Trigonal La2SnTe from first principles

La2SnTe was derived from La2PtSe (R-3m) by replacing Se by Te, then replacing Pt by Ir, then replacing Ir by Sn.

How was it computed?
PBEsol: plane-wave DFT (our DFT code), gave the structure
HSE06: hybrid DFT (our DFT code), relaxed for itself
PET-OMat-S: machine-learned potential, relaxed for itself
r2SCAN: meta-GGA DFT (VASP), relaxed for itself

Computing times, on virtual CPUs of a shared AMD EPYC server
Method | k-points | One run
PBEsol (our DFT code) | 10×10×10 | 40 s on 1 CPU
v2-sregTM (VASP) | 10×10×10 | not given
r2SCAN (VASP) | 10×10×10 | not given
HSE06 (our DFT code) | 10×10×10 | 48 s on 12 CPUs
PET-OMat-S | n/a | under 1 s on 1 CPU
One run is the wall time to compute the 4-atom cell from scratch, at fixed geometry with those k-points, plus any analysis of its bands, orbitals and charges, which differs between methods.

The Fermi velocity is from interpolated bands, which at times puts it 10 to 20% too low. HSE06 tends to make a metal's bands too wide and its moments too large, so a GGA is often nearer to measurement. The density of states is a broadened average over interpolated bands, and can be 20% or more from the value at the Fermi level itself.

Where are the atoms?
Trigonal, R-3m (No. 166, hexagonal axes), with a = 4.563 Å, c = 22.369 Å
Te 3b (0, 0, 1/2)
La 6c (0, 0, 0.2524)
Sn 3a (0, 0, 0)

What does the calculation predict?
Property | Method and value
Formation energy (eV/atom) | PBEsol gives −1.194, HSE06 gives −1.409, PET-OMat-S gives −1.200, r2SCAN gives −1.433
Volume per atom (Å³) | PBEsol gives 33.61, HSE06 gives 35.15, PET-OMat-S gives 35.26, r2SCAN gives 35.55
Bulk modulus (GPa) | PBEsol gives 53, PET-OMat-S gives 45
Density of states at E_F (states/eV per atom) | PBEsol gives 0.35, HSE06 gives 0.17, r2SCAN gives 0.22
Shear modulus (GPa) | PBEsol gives 25, PET-OMat-S gives 22
Debye temperature from elasticity (K) | PBEsol gives 202, PET-OMat-S gives 191
Highest phonon at Γ (cm⁻¹) | PBEsol gives 138, HSE06 gives 134, PET-OMat-S gives 127, r2SCAN gives 134
Mean Fermi velocity (10⁵ m/s) | PBEsol gives 3.5, HSE06 gives 4.6, r2SCAN gives 3.6

It has no band gap in PBEsol, and the states at the Fermi level are mainly La d and Sn p. It has none in HSE06 either.

What is known of its stability?
At 0 K, PBEsol finds no imaginary vibration at the zone centre.